Relaxed structures: Sr5Ca2

Films of Sr5Ca2 with (001) faces were cut to different thicknesses. Each has the bulk's composition, and bare surfaces. Indices refer to the conventional cell of the ordered crystal (C2/c). On the hexagonal axes of the simpler crystal in which Ca and Sr aren't told apart, (001) is of the type {11-23}. The in-plane lattice was held at the bulk's, and all atoms relaxed.

The (001) surface of Sr5Ca2 (C2/c), 5.3 Å film, relaxed in PBEsol (GPAW):
7
Lattice="7.0656 0 0 -3.5328 9.1272 0 0 0 17.5328" pbc="T T F"
Sr 5.506 2.72 6.388
Ca 1.72 7.992 7.566
Sr 1.957 4.158 8.38
Sr 1.684 0.403 8.766
Sr -1.576 5.776 9.153
Ca 5.253 1.942 9.967
Sr 1.973 7.214 11.145

The (001) surface of Sr5Ca2 (C2/c), 10.6 Å film, relaxed in PBEsol (GPAW):
14
Lattice="7.0656 0 0 -3.5328 9.1272 0 0 0 22.8387" pbc="T T F"
Sr 5.865 2.868 6.533
Ca 1.261 8.125 7.423
Sr 2.401 4.313 8.099
Sr 1.257 0.368 8.719
Sr -1.145 5.673 9.584
Ca 4.758 1.745 10.214
Sr 2.323 7.146 11.076
Sr 1.21 3.057 11.763
Ca -1.225 8.458 12.624
Sr 4.678 4.53 13.255
Sr 5.808 0.708 14.119
Sr 1.132 5.89 14.74
Ca 2.271 2.078 15.416
Sr -2.332 7.335 16.305

The (001) surface of Sr5Ca2 (C2/c), 15.9 Å film, relaxed in PBEsol (GPAW):
21
Lattice="7.0656 0 0 -3.5328 9.1272 0 0 0 28.1446" pbc="T T F"
Sr 5.826 2.811 6.507
Ca 1.242 8.083 7.427
Sr 2.359 4.261 8.087
Sr 1.241 0.346 8.727
Sr -1.183 5.627 9.546
Ca 4.754 1.722 10.204
Sr 2.298 7.093 11.067
Sr 1.215 3.056 11.81
Ca -1.204 8.441 12.549
Sr 4.698 4.544 13.281
Sr 5.819 0.672 14.072
Sr 1.165 5.928 14.864
Ca 2.329 2.031 15.596
Sr -2.318 7.417 16.334
Sr -1.235 3.379 17.077
Ca 1.221 8.75 17.941
Sr 2.349 4.845 18.598
Sr 1.241 0.999 19.417
Sr -1.174 6.211 20.058
Ca 4.775 2.389 20.718
Sr 2.294 7.661 21.638
